Trigonal Se4O9 from first principles

This crystal was built from Te4O9 (R-3) by replacing Te by Se.

Method
We optimised the atoms and lattice with plane-wave r2SCAN+D3(BJ) in our DFT code, keeping the symmetry. We then ran the hybrid HSE06+D3(BJ) (VASP) on the result. For comparison we relaxed it with rVV10 (our DFT code).

Computing times, on virtual CPUs of a shared AMD EPYC server
Method | k-points | One run
r2SCAN+D3(BJ) (our DFT code) | 3×3×3 | 48 s on 1 CPU
rVV10 (our DFT code) | 3×3×3 | 38 s on 1 CPU
r2SCAN (VASP) | 3×3×3 | not given
OFR2 (VASP) | 3×3×3 | not given
PBE0 (VASP) | 2×2×2 | not given
HSE06+D3(BJ) (VASP) | 2×2×2 | not given
One run is the wall time to compute the 26-atom cell from scratch, at fixed geometry with those k-points, plus any analysis of its bands, orbitals and charges, which differs between methods.

Structure
The crystal is trigonal, R-3 (No. 148, hexagonal axes), with a = 8.985 Å, c = 14.018 Å. Its sites are O 18f (0.0098, 0.1643, 0.2587), 18f (0.0800, 0.3943, 0.1177), 18f (0.1741, 0.1407, 0.0981); Se 6c (0, 0, 0.1804), 18f (0.0321, 0.3748, 0.2327).

Stability
At 0 K, r2SCAN+D3(BJ) finds no imaginary vibration at the zone centre.

Properties
Property | Method and value
Band gap (eV) | r2SCAN+D3(BJ) gives 1.93, HSE06+D3(BJ) gives 2.79, rVV10 gives 1.20
Formation energy (eV/atom) | r2SCAN+D3(BJ) gives −0.547, rVV10 gives −0.589
Volume per atom (Å³) | r2SCAN+D3(BJ) gives 12.56, rVV10 gives 13.02
Bulk modulus (GPa) | rVV10 gives 38
Harmonic-mean electron mass (m_e) | r2SCAN+D3(BJ) gives 1.596, rVV10 gives 2.275
Harmonic-mean hole mass (m_e) | r2SCAN+D3(BJ) gives 4.40

In r2SCAN+D3(BJ) the gap is indirect; the valence edge is mainly O p. PBE0 typically makes a semiconductor's gap 0.5 eV too wide. The hybrid PBE0 in the program VASP disagrees on the band gap, giving 3.50 eV.